Relaxed structures: Sc2Y2GaN5

In Sc2Y2GaN5, every N atom was replaced by P, As or Sb. Each began in the structure of Sc2Y2GaN5, and the atoms and the lattice relaxed within its symmetry.

Sc2Y2GaN5 (R-3m), relaxed in r2SCAN:
{"group": "R-3m", "cell": {"a": 3.276, "c": 39.566}, "sites": [["Ga", "3a", 0, 0, 0], ["N", "3b", 0, 0, 0.5], ["N", "6c", 0, 0, 0.0934], ["N", "6c", 0, 0, 0.3039], ["Sc", "6c", 0, 0, 0.3941], ["Y", "6c", 0, 0, 0.2034]]}

Sc2Y2GaP5 (R-3m), unstable to distortion according to a learned potential, relaxed in PBEsol:
{"group": "R-3m", "cell": {"a": 3.794, "c": 46.681}, "sites": [["Ga", "3a", 0, 0, 0], ["P", "3b", 0, 0, 0.5], ["P", "6c", 0, 0, 0.0947], ["P", "6c", 0, 0, 0.3033], ["Sc", "6c", 0, 0, 0.3967], ["Y", "6c", 0, 0, 0.2023]]}

Sc2Y2GaAs5 (R-3m), unstable to distortion according to a learned potential, relaxed in PBEsol:
{"group": "R-3m", "cell": {"a": 3.906, "c": 48.23}, "sites": [["As", "3b", 0, 0, 0.5], ["As", "6c", 0, 0, 0.0952], ["As", "6c", 0, 0, 0.3028], ["Ga", "3a", 0, 0, 0], ["Sc", "6c", 0, 0, 0.3976], ["Y", "6c", 0, 0, 0.202]]}

Sc2Y2GaSb5 (R-3m), relaxed in PBEsol:
{"group": "R-3m", "cell": {"a": 4.14, "c": 52.678}, "sites": [["Ga", "3a", 0, 0, 0], ["Sb", "3b", 0, 0, 0.5], ["Sb", "6c", 0, 0, 0.0962], ["Sb", "6c", 0, 0, 0.3015], ["Sc", "6c", 0, 0, 0.3989], ["Y", "6c", 0, 0, 0.2014]]}
